Computed properties of Ti6In2N (Fm-3m)

The starting structure is a calculated one from the Alexandria database (agm005776461).

Our DFT code relaxed the cell in PBEsol, with our DFT code's soft PAW datasets, plane waves to 420 eV, Gaussian smearing of 0.1 eV. A copy was also relaxed with the hybrid HSE06 (our DFT code), the machine-learned potential PET-OMAD-S and r2SCAN (our DFT code).

Computing times, on virtual CPUs of a shared AMD EPYC server
Method | k-points | One run
PBEsol (our DFT code) | 7×7×7 | 14 s on 1 CPU
r2SCAN (our DFT code) | 7×7×7 | 19 s on 1 CPU
r2SCAN-L (VASP) | 7×7×7 | not given
HSE06 (our DFT code) | 7×7×7 | 36 s on 8 CPUs
HISS (our DFT code) | 7×7×7 | 34 s on 8 CPUs
PET-OMAD-S | n/a | under 1 s on 1 CPU
PBEsol+DMFT (w2dynamics) | 12×12×12 | not given
One run is the wall time to compute the 9-atom cell from scratch, at fixed geometry with those k-points, plus any analysis of its bands, orbitals and charges, which differs between methods. DMFT's k-points and times are for primitive cells, which can have fewer atoms, and one run covers its bands and all the iterations of its loop.

HSE06 tends to make a metal's bands too wide and its moments too large, so a GGA is often nearer to measurement. The density of states is a broadened average over interpolated bands, and can be 20% or more from the value at the Fermi level itself.

The crystal is cubic (Fm-3m). Its primitive cell in fractional coordinates:
a, b, c = 5.847, 5.847, 5.847 Å; α, β, γ = 60°, 60°, 60°
N 0 0 0
Ti 0.7458 0.2542 0.2542
Ti 0.2542 0.7458 0.7458
Ti 0.2542 0.7458 0.2542
Ti 0.7458 0.2542 0.7458
Ti 0.2542 0.2542 0.7458
Ti 0.7458 0.7458 0.2542
In 0.25 0.25 0.25
In 0.75 0.75 0.75

At 0 K, PBEsol finds almost no stiffness against one strain.

Property | PBEsol | HSE06 | PET-OMAD-S | r2SCAN
Formation energy (eV/atom) | −0.612 | −0.563 | −0.638 | −0.618
Volume per atom (Å³) | 15.71 | 15.93 | 15.66 | 16.11
Bulk modulus (GPa) | n/a | n/a | 126 | n/a
Density of states at E_F (states/eV per atom) | 1.47 | 1.02 | n/a | 1.36
Highest phonon at Γ (cm⁻¹) | 524 | 500 | 547 | n/a

It has no band gap in PBEsol, and the states at the Fermi level are mainly Ti d. It has none in HSE06 or HISS either. Dynamical mean-field theory (PBEsol+DMFT in w2dynamics; U = 4.6 eV and J = 0.57 eV on Ti d; a static U of 6 eV on N p) describes the paramagnet at 600 K. Such results depend on U and J, and some true Mott insulators stay metals. The paramagnet is a Fermi liquid. It has a mass enhancement of 1.3 and no large unscreened d moment.